Relaxed structures: TlCu2TaS4

Biaxial strain was applied to TlCu2TaS4 in the (001) plane. Positive strain is tensile. The atoms and the rest of the lattice relaxed, so that the only stress is the imposed one.

TlCu2TaS4 (Ama2), relaxed in PBEsol (GPAW):
{"group": "Ama2", "cell": {"a": 7.286, "b": 17.958, "c": 5.474}, "sites": [["Cu", "4a", 0, 0, 0.5205], ["Cu", "4b", 0.25, 0.1085, 0.0011], ["S", "4b", 0.25, 0.0069, 0.261], ["S", "4b", 0.25, 0.214, 0.2455], ["S", "8c", 0.0048, 0.3919, 0.2474], ["Ta", "4b", 0.25, 0.1138, 0.5008], ["Tl", "4b", 0.25, 0.3183, 0.7892]]}

TlCu2TaS4 (Ama2), -2.4% biaxial strain in the (001) plane, relaxed in PBEsol (GPAW):
{"group": "Ama2", "cell": {"a": 7.113, "b": 17.538, "c": 5.51}, "sites": [["Cu", "4a", 0, 0, 0.5284], ["Cu", "4b", 0.25, 0.11, 0.0037], ["S", "4b", 0.25, 0.0074, 0.264], ["S", "4b", 0.25, 0.2181, 0.245], ["S", "8c", 0.0092, 0.3896, 0.2511], ["Ta", "4b", 0.25, 0.1167, 0.5035], ["Tl", "4b", 0.25, 0.3177, 0.7661]]}

TlCu2TaS4 (Ama2), -1.2% biaxial strain in the (001) plane, relaxed in PBEsol (GPAW):
{"group": "Ama2", "cell": {"a": 7.2, "b": 17.754, "c": 5.489}, "sites": [["Cu", "4a", 0, 0, 0.5248], ["Cu", "4b", 0.25, 0.1093, 0.0027], ["S", "4b", 0.25, 0.0072, 0.2627], ["S", "4b", 0.25, 0.2161, 0.2457], ["S", "8c", 0.0071, 0.3908, 0.2496], ["Ta", "4b", 0.25, 0.1153, 0.5025], ["Tl", "4b", 0.25, 0.318, 0.7755]]}

TlCu2TaS4 (Ama2), +1.2% biaxial strain in the (001) plane, relaxed in PBEsol (GPAW):
{"group": "Ama2", "cell": {"a": 7.375, "b": 18.185, "c": 5.47}, "sites": [["Cu", "4a", 0, 0, 0.5146], ["Cu", "4b", 0.25, 0.1072, 0.9984], ["S", "4b", 0.25, 0.0064, 0.258], ["S", "4b", 0.25, 0.2111, 0.2438], ["S", "8c", 0.0023, 0.3935, 0.2442], ["Ta", "4b", 0.25, 0.112, 0.4979], ["Tl", "4b", 0.25, 0.32, 0.8118]]}

TlCu2TaS4 (Ama2), +2.4% biaxial strain in the (001) plane, relaxed in PBEsol (GPAW):
{"group": "Ama2", "cell": {"a": 7.463, "b": 18.401, "c": 5.471}, "sites": [["Cu", "4a", 0, 0, 0.5091], ["Cu", "4b", 0.25, 0.1057, 0.9958], ["S", "4b", 0.25, 0.0058, 0.2557], ["S", "4b", 0.25, 0.2081, 0.2415], ["S", "8c", 0.0004, 0.1049, 0.7414], ["Ta", "4b", 0.25, 0.1103, 0.4952], ["Tl", "4b", 0.25, 0.3218, 0.8329]]}

TlCu2TaS4 (Ama2), +2.4% biaxial strain in the (001) plane, other dimensions held, relaxed in PBEsol (GPAW):
{"group": "Ama2", "cell": {"a": 7.463, "b": 18.401, "c": 5.475}, "sites": [["Cu", "4a", 0, 0, 0.509], ["Cu", "4b", 0.25, 0.1057, 0.9957], ["S", "4b", 0.25, 0.0058, 0.2557], ["S", "4b", 0.25, 0.2081, 0.2414], ["S", "8c", 0.0005, 0.1049, 0.7412], ["Ta", "4b", 0.25, 0.1102, 0.4951], ["Tl", "4b", 0.25, 0.3218, 0.8336]]}
